Relaxed structures: ScNbSi2

Biaxial strain was applied to ScNbSi2 in the (001) plane. Positive strain is tensile. Indices refer to the conventional cell of the ordered crystal (Pmc21). The atoms and the rest of the lattice relaxed, so that the only stress is the imposed one.

ScNbSi2 (Pmc21), -0.5% biaxial strain in the (001) plane, relaxed in PBE (GPAW):
{"group": "Pmc2_1", "cell": {"a": 3.711, "b": 5.157, "c": 6.815}, "sites": [["Nb", "2b", 0.5, 0.3771, 0.3228], ["Sc", "2a", 0, 0.1254, 0.6759], ["Si", "2a", 0, 0.3899, 0.0431], ["Si", "2b", 0.5, 0.1107, 0.9582]]}

ScNbSi2 (Pmc21), -1% biaxial strain in the (001) plane, relaxed in PBE (GPAW):
{"group": "Pmc2_1", "cell": {"a": 3.693, "b": 5.132, "c": 6.846}, "sites": [["Nb", "2b", 0.5, 0.3769, 0.3221], ["Sc", "2a", 0, 0.1253, 0.6768], ["Si", "2a", 0, 0.3904, 0.0428], ["Si", "2b", 0.5, 0.1098, 0.9583]]}

ScNbSi2 (Pmc21), -1.5% biaxial strain in the (001) plane, relaxed in PBE (GPAW):
{"group": "Pmc2_1", "cell": {"a": 3.674, "b": 5.106, "c": 6.878}, "sites": [["Nb", "2b", 0.5, 0.3767, 0.3214], ["Sc", "2a", 0, 0.1253, 0.6777], ["Si", "2a", 0, 0.391, 0.0424], ["Si", "2b", 0.5, 0.109, 0.9584]]}

ScNbSi2 (Pmc21), -1.5% biaxial strain in the (001) plane, other dimensions held, relaxed in PBE (GPAW):
{"group": "Pmc2_1", "cell": {"a": 3.674, "b": 5.106, "c": 6.785}, "sites": [["Nb", "2b", 0.5, 0.3771, 0.3225], ["Sc", "2a", 0, 0.1256, 0.6764], ["Si", "2a", 0, 0.39, 0.0429], ["Si", "2b", 0.5, 0.1096, 0.9582]]}
